Relaxed structures: Ba2In2O5

A uniaxial stress strained Ba2In2O5 along [100]. Positive strain is tensile. The atoms and the rest of the lattice relaxed, so that the only stress is the imposed one.

Ba2In2O5 (Ima2), relaxed in PBEsol (GPAW):
{"group": "Ima2", "cell": {"a": 16.611, "b": 6.133, "c": 5.959}, "sites": [["Ba", "8c", 0.1088, 0.5162, 0.0195], ["In", "4a", 0, 0, 0.0246], ["In", "4b", 0.25, 0.0643, 0.9944], ["O", "4b", 0.25, 0.1307, 0.6499], ["O", "8c", 0.0084, 0.245, 0.7701], ["O", "8c", 0.1371, 0.5559, 0.5493]]}

Ba2In2O5 (Ima2), -0.75% uniaxial strain along [100], relaxed in PBEsol (GPAW):
{"group": "Ima2", "cell": {"a": 16.486, "b": 6.155, "c": 5.973}, "sites": [["Ba", "8c", 0.1088, 0.5168, 0.0185], ["In", "4a", 0, 0, 0.024], ["In", "4b", 0.25, 0.0646, 0.9946], ["O", "4b", 0.25, 0.1327, 0.6517], ["O", "8c", 0.0089, 0.2448, 0.7694], ["O", "8c", 0.137, 0.5582, 0.5503]]}

Ba2In2O5 (Ima2), -1.5% uniaxial strain along [100], relaxed in PBEsol (GPAW):
{"group": "Ima2", "cell": {"a": 16.361, "b": 6.179, "c": 5.987}, "sites": [["Ba", "8c", 0.1089, 0.0174, 0.4825], ["In", "4a", 0, 0, 0.9767], ["In", "4b", 0.25, 0.5651, 0.5052], ["O", "4b", 0.25, 0.6347, 0.8466], ["O", "8c", 0.0094, 0.7444, 0.7312], ["O", "8c", 0.1369, 0.0604, 0.9487]]}

Ba2In2O5 (Ima2), -2.25% uniaxial strain along [100], relaxed in PBEsol (GPAW):
{"group": "Ima2", "cell": {"a": 16.237, "b": 6.202, "c": 6.001}, "sites": [["Ba", "8c", 0.1089, 0.0181, 0.4836], ["In", "4a", 0, 0, 0.9773], ["In", "4b", 0.25, 0.5656, 0.505], ["O", "4b", 0.25, 0.6365, 0.8448], ["O", "8c", 0.01, 0.7441, 0.7319], ["O", "8c", 0.1369, 0.0626, 0.9476]]}

Ba2In2O5 (Ima2), -2.25% uniaxial strain along [100], other dimensions held, relaxed in PBEsol (GPAW):
{"group": "Ima2", "cell": {"a": 16.237, "b": 6.134, "c": 5.959}, "sites": [["Ba", "8c", 0.1091, 0.5163, 0.0165], ["In", "4a", 0, 0, 0.0227], ["In", "4b", 0.25, 0.0633, 0.9957], ["O", "4b", 0.25, 0.1352, 0.6546], ["O", "8c", 0.0099, 0.2442, 0.7679], ["O", "8c", 0.1366, 0.5619, 0.5524]]}
